Relaxed structures: CdHg4S5

In CdHg4S5, every S atom was replaced by Se or Te. Each began in the structure of CdHg4S5, and the atoms and the lattice relaxed within its symmetry.

CdHg4S5 (I-4m2), relaxed in r2SCAN+D4 (VASP):
{"group": "I-4m2", "cell": {"a": 4.181, "c": 29.433}, "sites": [["Cd", "2b", 0, 0, 0.5], ["Hg", "4e", 0, 0, 0.0993], ["Hg", "4e", 0, 0, 0.3002], ["S", "2c", 0, 0.5, 0.25], ["S", "4f", 0, 0.5, 0.049], ["S", "4f", 0, 0.5, 0.6496]]}

CdHg4S5 (I-4m2), relaxed in PW91 (SIESTA):
{"group": "I-4m2", "cell": {"a": 4.246, "c": 29.833}, "sites": [["Cd", "2b", 0, 0, 0.5], ["Hg", "4e", 0, 0, 0.0989], ["Hg", "4e", 0, 0, 0.3003], ["S", "2c", 0, 0.5, 0.25], ["S", "4f", 0, 0.5, 0.0488], ["S", "4f", 0, 0.5, 0.6494]]}

CdHg4Se5 (I-4m2), relaxed in r2SCAN+D4 (VASP):
{"group": "I-4m2", "cell": {"a": 4.362, "c": 30.687}, "sites": [["Cd", "2b", 0, 0, 0.5], ["Hg", "4e", 0, 0, 0.0994], ["Hg", "4e", 0, 0, 0.3002], ["Se", "2c", 0, 0.5, 0.25], ["Se", "4f", 0, 0.5, 0.0491], ["Se", "4f", 0, 0.5, 0.6496]]}

CdHg4Se5 (I-4m2), relaxed in PW91 (SIESTA):
{"group": "I-4m2", "cell": {"a": 4.437, "c": 31.126}, "sites": [["Cd", "2b", 0, 0, 0.5], ["Hg", "4e", 0, 0, 0.099], ["Hg", "4e", 0, 0, 0.3003], ["Se", "2c", 0, 0.5, 0.25], ["Se", "4f", 0, 0.5, 0.049], ["Se", "4f", 0, 0.5, 0.6494]]}

CdHg4Te5 (I-4m2), relaxed in r2SCAN+D4 (VASP):
{"group": "I-4m2", "cell": {"a": 4.643, "c": 32.543}, "sites": [["Cd", "2b", 0, 0, 0.5], ["Hg", "4e", 0, 0, 0.0999], ["Hg", "4e", 0, 0, 0.3001], ["Te", "2c", 0, 0.5, 0.25], ["Te", "4f", 0, 0.5, 0.0497], ["Te", "4f", 0, 0.5, 0.6499]]}

CdHg4Te5 (I-4m2), relaxed in PW91 (SIESTA):
{"group": "I-4m2", "cell": {"a": 4.709, "c": 33.005}, "sites": [["Cd", "2b", 0, 0, 0.5], ["Hg", "4e", 0, 0, 0.0997], ["Hg", "4e", 0, 0, 0.3], ["Te", "2c", 0, 0.5, 0.25], ["Te", "4f", 0, 0.5, 0.0498], ["Te", "4f", 0, 0.5, 0.6499]]}

CdHg4Se5 (I-4m2), held on the lattice of CdHg4S5, relaxed in PBE (Quantum ESPRESSO):
{"group": "I-4m2", "cell": {"a": 4.238, "c": 29.859}, "sites": [["Cd", "2b", 0, 0, 0.5], ["Hg", "4e", 0, 0, 0.0993], ["Hg", "4e", 0, 0, 0.3002], ["Se", "2c", 0, 0.5, 0.25], ["Se", "4f", 0, 0.5, 0.0489], ["Se", "4f", 0, 0.5, 0.6495]]}

CdHg4Se5 (I-4m2), held on the lattice of CdHg4S5, relaxed in r2SCAN+D4 (VASP):
{"group": "I-4m2", "cell": {"a": 4.181, "c": 29.433}, "sites": [["Cd", "2b", 0, 0, 0.5], ["Hg", "4e", 0, 0, 0.0993], ["Hg", "4e", 0, 0, 0.3002], ["Se", "2c", 0, 0.5, 0.25], ["Se", "4f", 0, 0.5, 0.049], ["Se", "4f", 0, 0.5, 0.6495]]}

CdHg4Se5 (I-4m2), held on the lattice of CdHg4S5, relaxed in PW91 (SIESTA):
{"group": "I-4m2", "cell": {"a": 4.245, "c": 29.837}, "sites": [["Cd", "2b", 0, 0, 0.5], ["Hg", "4e", 0, 0, 0.0988], ["Hg", "4e", 0, 0, 0.3004], ["Se", "2c", 0, 0.5, 0.25], ["Se", "4f", 0, 0.5, 0.0486], ["Se", "4f", 0, 0.5, 0.6493]]}
